Relaxed structures from a DFT study of S on Te's site in As2Te3 (C2/m)

They can include metastable forms and reference structures, such as a clean host or a free molecule. Learned potentials proposed many of the starting structures, and made any amorphous part.

A periodic cell (20 As, 1 S and 29 Te atoms, charge -2), relaxed in DD-RSH-CAM:
50
Lattice="-0.8559 0 9.9521 7.3066 -10.0542 0.0239 7.3066 10.0542 0.0239" pbc="T T T"
Te 12.878 0.002 0.228
Te 5.458 -5.917 0.335
Te 5.459 5.92 0.334
Te 5.391 -1.936 0.374
Te 5.388 1.942 0.372
As 10.246 -4.113 1.31
As 10.244 4.114 1.313
As 10.418 -0.001 1.405
As 2.929 -1.715 1.595
As 2.926 1.721 1.59
Te 7.425 -7.984 2.748
Te 7.432 7.989 2.752
Te 7.668 -3.961 2.945
Te 7.835 -0.002 2.935
Te 7.669 3.963 2.947
S 3.471 0.005 3.033
Te 3.771 -3.879 3.448
Te 11.361 -2.047 3.406
Te 11.359 2.049 3.413
Te 3.766 3.879 3.449
As 8.594 -6.073 4.291
As 8.6 6.074 4.295
As 8.915 -1.997 4.396
As 0.199 0.004 4.412
As 8.911 1.996 4.398
As 12.396 0.004 5.234
As 5.173 -5.954 5.627
As 5.182 5.956 5.628
As 5.08 -2.014 5.715
As 5.078 2.012 5.715
Te 10.06 -4.045 6.606
Te 10.053 4.048 6.611
Te 2.637 -1.989 6.673
Te 2.637 1.99 6.674
Te 6.197 -8.054 6.924
Te 9.689 0 6.912
Te 6.202 8.056 6.925
Te 6.213 -3.943 7.177
Te 6.216 3.943 7.175
Te 6.053 0 7.251
As 10.985 -1.934 8.411
As 10.979 1.937 8.409
As 3.522 0 8.521
As 3.601 -3.914 8.659
As 3.6 3.917 8.653
Te 0.986 -0.002 9.649
Te 8.363 -6.003 9.656
Te 8.55 -2.01 9.726
Te 8.546 2.01 9.728
Te 8.363 6.005 9.664

A periodic cell (20 As, 1 S and 29 Te atoms, charge +2), relaxed in DD-RSH-CAM:
50
Lattice="-0.8559 0 9.9521 7.3066 -10.0542 0.0239 7.3066 10.0542 0.0239" pbc="T T T"
Te 5.297 -2.025 0.277
Te 5.364 6.097 0.302
Te 5.369 -6.067 0.415
Te 12.677 0.126 0.439
As 2.171 2.005 0.543
Te 4.741 2.05 0.594
As 2.787 -2.262 1.388
As 10.088 0.113 1.424
As 10.088 3.94 1.374
As 10.177 -3.748 1.452
Te 7.449 0.013 2.721
Te 7.416 4.018 2.704
Te 8.345 -8.014 2.855
Te 7.639 -4.022 3.034
Te 7.611 8.134 3.053
Te 3.626 -4.021 3.274
Te 10.998 -1.932 3.322
Te 10.816 2.041 3.442
Te 4.066 4.117 3.525
S 3.846 -0.179 3.788
As 8.331 2.027 4.239
As 8.552 -1.908 4.302
As 8.47 5.995 4.293
As 8.966 -5.808 4.635
As 1.768 -0.111 4.6
As 4.874 -1.731 5.333
As 5.077 5.727 5.454
As 5.01 1.975 5.684
As 5.36 -6.027 5.762
As 12.698 0.08 5.84
Te 10.003 -3.97 6.579
Te 2.573 -2.07 6.605
Te 10.192 0.049 6.601
Te 2.559 2.047 6.613
Te 10.164 4.039 6.563
Te 6.175 -3.941 7.189
Te 5.94 -0.053 7.17
Te 6.054 3.926 7.192
Te 6.288 -7.982 7.347
Te 6.269 8.063 7.276
As 3.344 -0.167 8.488
As 3.737 -4.157 8.59
As 10.898 2.042 8.56
As 3.444 4.164 8.586
As 11.027 -1.8 8.659
Te 0.577 -0.327 9.183
Te 8.043 -5.704 9.357
Te 8.363 -1.931 9.647
Te 8.336 2.028 9.566
Te 8.311 5.979 9.635

A periodic cell (20 As and 30 Te atoms), relaxed in DD-RSH-CAM:
50
Lattice="-0.8559 0 9.9521 7.3066 -10.0542 0.0239 7.3066 10.0542 0.0239" pbc="T T T"
Te 5.441 -6.002 0.317
Te 12.777 0 0.299
Te 5.444 6.003 0.318
Te 5.388 -1.998 0.37
Te 5.389 2.001 0.371
As 10.243 -4.052 1.429
As 2.856 -2.007 1.393
As 10.262 -0.003 1.4
As 2.856 2.011 1.389
As 10.242 4.051 1.431
Te 7.486 -8.008 2.685
Te 7.492 8.006 2.695
Te 7.602 -3.97 2.795
Te 7.608 3.971 2.807
Te 7.674 0 2.862
Te 3.705 -3.977 3.369
Te 11.156 -2.043 3.402
Te 3.606 0.002 3.38
Te 11.161 2.037 3.406
Te 3.696 3.978 3.369
As 1.112 0.002 4.144
As 8.531 -6.031 4.225
As 8.545 6.029 4.236
As 8.711 -2.008 4.318
As 8.717 2.003 4.325
As 5.163 -6.016 5.684
As 12.432 0.005 5.675
As 5.178 6.019 5.69
As 5.273 -1.987 5.779
As 5.283 1.987 5.783
Te 10.041 -4.055 6.637
Te 2.796 -1.988 6.6
Te 10.004 -0.001 6.63
Te 2.805 1.991 6.597
Te 10.028 4.055 6.638
Te 6.209 -8.032 7.115
Te 6.213 8.038 7.119
Te 6.234 -4.027 7.217
Te 6.242 4.026 7.224
Te 6.272 -0.002 7.295
As 3.597 3.976 8.549
As 3.593 -3.973 8.55
As 10.947 -2.044 8.579
As 3.588 0.001 8.596
As 10.946 2.044 8.585
Te 8.384 -6.019 9.644
Te 1.052 0 9.602
Te 8.436 -2.009 9.688
Te 8.435 2.007 9.692
Te 8.382 6.017 9.651
